Crystal record: In3AuSn (Cm)

In3AuSn was built from In3CuSn (Cm; itself made from In by substitution) by replacing Cu by Au.

Method
PBE: plane-wave DFT (VASP), gave the structure

Computing times, on virtual CPUs of a shared server
Method | k-points | One run
PBE (VASP) | 12×12×3 | 4.5 min on 1 CPU
One run is the wall time to compute the 5-atom cell from scratch, at fixed geometry with those k-points, plus any analysis of its bands, orbitals and charges, which differs between methods.

A machine-learned potential finds that this structure, once disturbed, distorts and gains at least 14 meV per atom. The density of states is a broadened average over interpolated bands, and can be 20% or more from the value at the Fermi level itself.

Structure
data_In3AuSn
_symmetry_space_group_name_H-M 'Cm'
_symmetry_Int_Tables_number 8
_cell_length_a 6.41
_cell_length_b 3.734
_cell_length_c 11.136
_cell_angle_alpha 90
_cell_angle_beta 100.32
_cell_angle_gamma 90
loop_
_atom_site_label
_atom_site_fract_x
_atom_site_fract_y
_atom_site_fract_z
Au1 0.5999 0 0.7993
In1 0.9892 0 0.9697
In2 0.2106 0 0.6292
In3 0.803 0 0.409
Sn1 0.3974 0 0.1928

Properties
Formation energy (eV/atom): PBE gives −0.057
Volume per atom (Å³): PBE gives 26.22
Density of states at E_F (states/eV per atom): PBE gives 0.47

It has no band gap in PBE. Local-orbital LDA in the program SIESTA disagrees on the volume per atom, giving 23.89 Å³.

Stability
The machine-learned potential PET-OMat-S relaxes the crystal into a higher symmetry, or very nearly so.